Relaxed structures: In5AlP3Sb3

A uniaxial stress strained In5AlP3Sb3 along [010]. Positive strain is tensile. Indices refer to the conventional cell of the ordered crystal (Amm2). The atoms and the rest of the lattice relaxed, so that the only stress is the imposed one.

In5AlP3Sb3 (Amm2), relaxed in r2SCAN:
{"group": "Amm2", "cell": {"a": 17.996, "b": 5.64, "c": 5.735}, "sites": [["Al", "2b", 0.5, 0, 0.2312], ["In", "2a", 0, 0, 0.952], ["In", "4c", 0.1496, 0, 0.4588], ["In", "4c", 0.3556, 0, 0.4475], ["P", "2a", 0, 0, 0.4483], ["P", "4c", 0.1655, 0, 0.9586], ["Sb", "2b", 0.5, 0, 0.7467], ["Sb", "4c", 0.3078, 0, 0.9459]]}

In5AlP3Sb3 (Amm2), relaxed in HSE06:
{"group": "Amm2", "cell": {"a": 17.808, "b": 5.624, "c": 5.745}, "sites": [["Al", "2b", 0.5, 0, 0.2049], ["In", "2a", 0, 0, 0.9571], ["In", "4c", 0.1509, 0, 0.4734], ["In", "4c", 0.3551, 0, 0.4411], ["P", "2a", 0, 0, 0.4518], ["P", "4c", 0.167, 0, 0.9749], ["Sb", "2b", 0.5, 0, 0.7241], ["Sb", "4c", 0.3101, 0, 0.9417]]}

In5AlP3Sb3 (Amm2), +0.8% uniaxial strain along [010], relaxed in r2SCAN:
{"group": "Amm2", "cell": {"a": 17.968, "b": 5.685, "c": 5.724}, "sites": [["Al", "2b", 0.5, 0, 0.2333], ["In", "2a", 0, 0, 0.9506], ["In", "4c", 0.1498, 0, 0.4571], ["In", "4c", 0.3549, 0, 0.449], ["P", "2a", 0, 0, 0.4474], ["P", "4c", 0.1655, 0, 0.9572], ["Sb", "2b", 0.5, 0, 0.7474], ["Sb", "4c", 0.3081, 0, 0.9473]]}

In5AlP3Sb3 (Amm2), +0.8% uniaxial strain along [010], relaxed in PBEsol:
{"group": "Amm2", "cell": {"a": 17.584, "b": 5.654, "c": 5.704}, "sites": [["Al", "2b", 0.5, 0, 0.221], ["In", "2a", 0, 0, 0.9514], ["In", "4c", 0.1521, 0, 0.4645], ["In", "4c", 0.3539, 0, 0.4454], ["P", "2a", 0, 0, 0.448], ["P", "4c", 0.1649, 0, 0.9653], ["Sb", "2b", 0.5, 0, 0.7382], ["Sb", "4c", 0.3107, 0, 0.9455]]}

In5AlP3Sb3 (Amm2), +0.8% uniaxial strain along [010], relaxed in HSE06:
{"group": "Amm2", "cell": {"a": 17.773, "b": 5.669, "c": 5.736}, "sites": [["Al", "2b", 0.5, 0, 0.2033], ["In", "2a", 0, 0, 0.9571], ["In", "4c", 0.1511, 0, 0.4738], ["In", "4c", 0.3543, 0, 0.4412], ["P", "2a", 0, 0, 0.4525], ["P", "4c", 0.1671, 0, 0.9765], ["Sb", "2b", 0.5, 0, 0.7207], ["Sb", "4c", 0.3105, 0, 0.9418]]}

In5AlP3Sb3 (Amm2), +1.6% uniaxial strain along [010], relaxed in r2SCAN:
{"group": "Amm2", "cell": {"a": 17.937, "b": 5.73, "c": 5.713}, "sites": [["Al", "2b", 0.5, 0, 0.2336], ["In", "2a", 0, 0, 0.9505], ["In", "4c", 0.1499, 0, 0.4571], ["In", "4c", 0.3541, 0, 0.4493], ["P", "2a", 0, 0, 0.4474], ["P", "4c", 0.1655, 0, 0.9571], ["Sb", "2b", 0.5, 0, 0.7465], ["Sb", "4c", 0.3085, 0, 0.9475]]}

In5AlP3Sb3 (Amm2), +1.6% uniaxial strain along [010], relaxed in PBEsol:
{"group": "Amm2", "cell": {"a": 17.537, "b": 5.699, "c": 5.698}, "sites": [["Al", "2b", 0.5, 0, 0.2208], ["In", "2a", 0, 0, 0.9513], ["In", "4c", 0.1524, 0, 0.4644], ["In", "4c", 0.353, 0, 0.4458], ["P", "2a", 0, 0, 0.4479], ["P", "4c", 0.1649, 0, 0.9656], ["Sb", "2b", 0.5, 0, 0.7368], ["Sb", "4c", 0.3113, 0, 0.9458]]}

In5AlP3Sb3 (Amm2), +1.6% uniaxial strain along [010], relaxed in HSE06:
{"group": "Amm2", "cell": {"a": 17.749, "b": 5.714, "c": 5.726}, "sites": [["Al", "2b", 0.5, 0, 0.2033], ["In", "2a", 0, 0, 0.9562], ["In", "4c", 0.1513, 0, 0.4732], ["In", "4c", 0.3535, 0, 0.4425], ["P", "2a", 0, 0, 0.4516], ["P", "4c", 0.1672, 0, 0.9764], ["Sb", "2b", 0.5, 0, 0.7191], ["Sb", "4c", 0.3109, 0, 0.9428]]}

In5AlP3Sb3 (Amm2), +2.4% uniaxial strain along [010], relaxed in r2SCAN:
{"group": "Amm2", "cell": {"a": 17.916, "b": 5.775, "c": 5.703}, "sites": [["Al", "2b", 0.5, 0, 0.2362], ["In", "2a", 0, 0, 0.9491], ["In", "4c", 0.15, 0, 0.4553], ["In", "4c", 0.3535, 0, 0.4506], ["P", "2a", 0, 0, 0.4464], ["P", "4c", 0.1655, 0, 0.9557], ["Sb", "2b", 0.5, 0, 0.748], ["Sb", "4c", 0.3087, 0, 0.9486]]}

In5AlP3Sb3 (Amm2), +2.4% uniaxial strain along [010], relaxed in PBEsol:
{"group": "Amm2", "cell": {"a": 17.497, "b": 5.744, "c": 5.692}, "sites": [["Al", "2b", 0.5, 0, 0.2213], ["In", "2a", 0, 0, 0.9512], ["In", "4c", 0.1527, 0, 0.4638], ["In", "4c", 0.3522, 0, 0.4465], ["P", "2a", 0, 0, 0.4478], ["P", "4c", 0.165, 0, 0.965], ["Sb", "2b", 0.5, 0, 0.7362], ["Sb", "4c", 0.3118, 0, 0.9464]]}

In5AlP3Sb3 (Amm2), +2.4% uniaxial strain along [010], relaxed in HSE06:
{"group": "Amm2", "cell": {"a": 17.727, "b": 5.759, "c": 5.717}, "sites": [["Al", "2b", 0.5, 0, 0.2026], ["In", "2a", 0, 0, 0.9564], ["In", "4c", 0.1514, 0, 0.4731], ["In", "4c", 0.3528, 0, 0.4433], ["P", "2a", 0, 0, 0.4516], ["P", "4c", 0.1673, 0, 0.9764], ["Sb", "2b", 0.5, 0, 0.7171], ["Sb", "4c", 0.3112, 0, 0.9435]]}

In5AlP3Sb3 (Amm2), +2.4% uniaxial strain along [010], other dimensions held, relaxed in r2SCAN:
{"group": "Amm2", "cell": {"a": 17.999, "b": 5.775, "c": 5.735}, "sites": [["Al", "2b", 0.5, 0, 0.2341], ["In", "2a", 0, 0, 0.9504], ["In", "4c", 0.1497, 0, 0.4565], ["In", "4c", 0.3538, 0, 0.4501], ["P", "2a", 0, 0, 0.4469], ["P", "4c", 0.1659, 0, 0.9567], ["Sb", "2b", 0.5, 0, 0.7461], ["Sb", "4c", 0.3085, 0, 0.948]]}

In5AlP3Sb3 (Amm2), +2.4% uniaxial strain along [010], other dimensions held, relaxed in PBEsol:
{"group": "Amm2", "cell": {"a": 17.637, "b": 5.744, "c": 5.71}, "sites": [["Al", "2b", 0.5, 0, 0.223], ["In", "2a", 0, 0, 0.9512], ["In", "4c", 0.152, 0, 0.4627], ["In", "4c", 0.353, 0, 0.4471], ["P", "2a", 0, 0, 0.4475], ["P", "4c", 0.1653, 0, 0.9636], ["Sb", "2b", 0.5, 0, 0.7381], ["Sb", "4c", 0.311, 0, 0.9466]]}

In5AlP3Sb3 (Amm2), +2.4% uniaxial strain along [010], other dimensions held, relaxed in HSE06:
{"group": "Amm2", "cell": {"a": 17.817, "b": 5.759, "c": 5.744}, "sites": [["Al", "2b", 0.5, 0, 0.1989], ["In", "2a", 0, 0, 0.9582], ["In", "4c", 0.151, 0, 0.4746], ["In", "4c", 0.3529, 0, 0.4423], ["P", "2a", 0, 0, 0.4529], ["P", "4c", 0.1677, 0, 0.9787], ["Sb", "2b", 0.5, 0, 0.7132], ["Sb", "4c", 0.3109, 0, 0.9427]]}
